Relaxed structures: Ti3AlN

In Ti3AlN at 1.5 GPa, every Al atom was replaced by Sc, Cr or In. Each began in the structure of Ti3AlN, and the atoms and the lattice relaxed at 1.5 GPa within its symmetry.

Ti3ScN (Pm-3m), at 1.5 GPa, relaxed in PBEsol (VASP):
{"group": "Pm-3m", "cell": {"a": 4.184}, "sites": [["N", "1b", 0.5, 0.5, 0.5], ["Sc", "1a", 0, 0, 0], ["Ti", "3c", 0, 0.5, 0.5]]}

Ti3CrN (Pm-3m), at 1.5 GPa, spin-polarized, relaxed in PBEsol (VASP):
{"group": "Pm-3m", "cell": {"a": 4.039}, "sites": [["Cr", "1a", 0, 0, 0], ["N", "1b", 0.5, 0.5, 0.5], ["Ti", "3c", 0, 0.5, 0.5]]}

Ti3InN (Pm-3m), at 1.5 GPa, relaxed in PBEsol (VASP):
{"group": "Pm-3m", "cell": {"a": 4.139}, "sites": [["In", "1a", 0, 0, 0], ["N", "1b", 0.5, 0.5, 0.5], ["Ti", "3c", 0, 0.5, 0.5]]}
